Relaxed structures: CsLaTi2S6

Hydrostatic pressure was applied to CsLaTi2S6. The atoms and the lattice relaxed at each pressure.

CsLaTi2S6 (P-6m2), at 1.5 GPa, relaxed in PBEsol (Quantum ESPRESSO):
{"group": "P-6m2", "cell": {"a": 6.507, "c": 5.62}, "sites": [["Cs", "1e", "2/3", "1/3", 0], ["La", "1d", "1/3", "2/3", 0.5], ["S", "3j", 0.1754, 0.3508, 0], ["S", "3k", 0.3381, 0.1691, 0.5], ["Ti", "2g", 0, 0, 0.2446]]}

CsLaTi2S6 (P-6m2), at 3 GPa, relaxed in PBEsol (Quantum ESPRESSO):
{"group": "P-6m2", "cell": {"a": 6.457, "c": 5.584}, "sites": [["Cs", "1e", "2/3", "1/3", 0], ["La", "1d", "1/3", "2/3", 0.5], ["S", "3j", 0.1764, 0.3528, 0], ["S", "3k", 0.3404, 0.1702, 0.5], ["Ti", "2g", 0, 0, 0.2447]]}

CsLaTi2S6 (P-6m2), at 4.5 GPa, relaxed in PBEsol (Quantum ESPRESSO):
{"group": "P-6m2", "cell": {"a": 6.413, "c": 5.55}, "sites": [["Cs", "1e", "2/3", "1/3", 0], ["La", "1d", "1/3", "2/3", 0.5], ["S", "3j", 0.1774, 0.3547, 0], ["S", "3k", 0.3424, 0.1712, 0.5], ["Ti", "2g", 0, 0, 0.2448]]}
